Relaxed structures: Ba2TiZrO6

Hydrostatic pressure was applied to Ba2TiZrO6. The atoms and the lattice relaxed at each pressure.

Ba2TiZrO6 (P4/mmm), at 3 GPa, relaxed in PBEsol (VASP):
{"group": "P4/mmm", "cell": {"a": 4.082, "c": 8.095}, "sites": [["Ba", "2h", 0.5, 0.5, 0.24], ["O", "2e", 0, 0.5, 0.5], ["O", "2f", 0, 0.5, 0], ["O", "2g", 0, 0, 0.2385], ["Ti", "1a", 0, 0, 0], ["Zr", "1b", 0, 0, 0.5]]}

Ba2TiZrO6 (P4/mmm), at 6 GPa, relaxed in PBEsol (VASP):
{"group": "P4/mmm", "cell": {"a": 4.06, "c": 8.053}, "sites": [["Ba", "2h", 0.5, 0.5, 0.2403], ["O", "2e", 0, 0.5, 0.5], ["O", "2f", 0, 0.5, 0], ["O", "2g", 0, 0, 0.2386], ["Ti", "1a", 0, 0, 0], ["Zr", "1b", 0, 0, 0.5]]}

Ba2TiZrO6 (P4/mmm), at 12 GPa, relaxed in PBEsol (VASP):
{"group": "P4/mmm", "cell": {"a": 4.021, "c": 7.976}, "sites": [["Ba", "2h", 0.5, 0.5, 0.2408], ["O", "2e", 0, 0.5, 0.5], ["O", "2f", 0, 0.5, 0], ["O", "2g", 0, 0, 0.2389], ["Ti", "1a", 0, 0, 0], ["Zr", "1b", 0, 0, 0.5]]}
